Trigonal Pd2BiTe3 from first principles

The starting structure is a calculated one from the Alexandria database (agm003434848).

r2SCAN: meta-GGA DFT (our DFT code), gave the structure
HSE06: hybrid DFT (our DFT code), relaxed for itself
PBEsol: plane-wave DFT (our DFT code), relaxed for itself

Computing times, on virtual CPUs of a shared AMD EPYC server
Method | k-points | One run
r2SCAN (our DFT code) | 5×5×6 | 96 s on 1 CPU
PBEsol (our DFT code) | 5×5×6 | 61 s on 1 CPU
TPSS (VASP) | 5×5×6 | not given
HSE06 (our DFT code) | 5×5×6 | 40 s on 12 CPUs
HISS (our DFT code) | 5×5×6 | 43 s on 12 CPUs
One run is the wall time to compute the 12-atom cell from scratch, at fixed geometry with those k-points, plus any analysis of its bands, orbitals and charges, which differs between methods.

HSE06 tends to make a metal's bands too wide and its moments too large, so a GGA is often nearer to measurement. The density of states is a broadened average over interpolated bands, and can be 20% or more from the value at the Fermi level itself.

The crystal is trigonal (P-3m1). Its primitive cell in POSCAR format:
Pd2BiTe3
1.0
8.1844 0 0
-4.0922 7.0879 0
0 0 5.314
Pd Te Bi
4 6 2
Direct
0 0 0
0.5 0 0
0 0.5 0
0.5 0.5 0
0.1728 0.8272 0.7502
0.8272 0.1728 0.2498
0.1728 0.3456 0.7502
0.8272 0.6544 0.2498
0.6544 0.8272 0.7502
0.3456 0.1728 0.2498
0.3333 0.6667 0.304
0.6667 0.3333 0.696

Property | Method and value
Formation energy (eV/atom) | r2SCAN gives −0.325, HSE06 gives −0.401, PBEsol gives −0.341
Volume per atom (Å³) | r2SCAN gives 25.69, HSE06 gives 25.26, PBEsol gives 24.59
Bulk modulus (GPa) | r2SCAN gives 54, PBEsol gives 64
Density of states within 0.4 eV of E_F (states/eV per atom) | r2SCAN gives 0.48, HSE06 gives 0.41, PBEsol gives 0.49
Shear modulus (GPa) | r2SCAN gives 21, PBEsol gives 22
Debye temperature from elasticity (K) | r2SCAN gives 174, PBEsol gives 179

It has no band gap in r2SCAN, and the states at the Fermi level are mainly Te p and Pd d. It has none in HSE06 or HISS either.

At 0 K, PBEsol finds no imaginary vibration at the zone centre.